SnPb2SiGe4 (Amm2)

SnPb2SiGe4 was built from SnSi3Ge4 (Amm2; itself made from SiGe by substitution) by replacing 66.7% of the Si by Pb in an ordered pattern.

Structure relaxed by PBE in a DFT program. Relaxed separately: the machine-learned potential PET-MAD-S 1.6 and r2SCAN.

Computing times, on virtual CPUs of a shared Intel Xeon (Granite Rapids) server
Method | k-points | One run
PBE | 10×6×6 | 4.1 min on 2 CPUs
r2SCAN | 10×6×6 | 2.1 min on 2 CPUs
PET-MAD-S 1.6 | n/a | under 1 s on 1 CPU
One run is the wall time to compute the 8-atom cell from scratch, at fixed geometry with those k-points, plus any analysis of its bands, orbitals and charges, which differs between methods.

The density of states is a broadened average over interpolated bands, and can be 20% or more from the value at the Fermi level itself.

data_SnPb2SiGe4
_symmetry_space_group_name_H-M 'Amm2'
_symmetry_Int_Tables_number 38
_cell_length_a 4.34
_cell_length_b 8.693
_cell_length_c 12.473
_cell_angle_alpha 90
_cell_angle_beta 90
_cell_angle_gamma 90
loop_
_atom_site_label
_atom_site_fract_x
_atom_site_fract_y
_atom_site_fract_z
Pb1 0 0.2514 0.2502
Si1 0.5 0 0.4991
Ge1 0.5 0.2353 0.3856
Ge2 0 0 0.6078
Ge3 0 0 0.1218
Sn1 0.5 0 0.9997

Property | PBE | PET-MAD-S 1.6 | r2SCAN
Formation energy (eV/atom) | 0.195 | 0.173 | n/a
Volume per atom (Å³) | 29.41 | 28.42 | 28.18
Bulk modulus (GPa) | n/a | 52 | n/a
Density of states within 0.4 eV of E_F (states/eV per atom) | 0.16 | n/a | 0.10

It has no band gap in PBE.

At 0 K, PBE finds no imaginary vibration at the zone centre. In PBE it is unstable against its elements.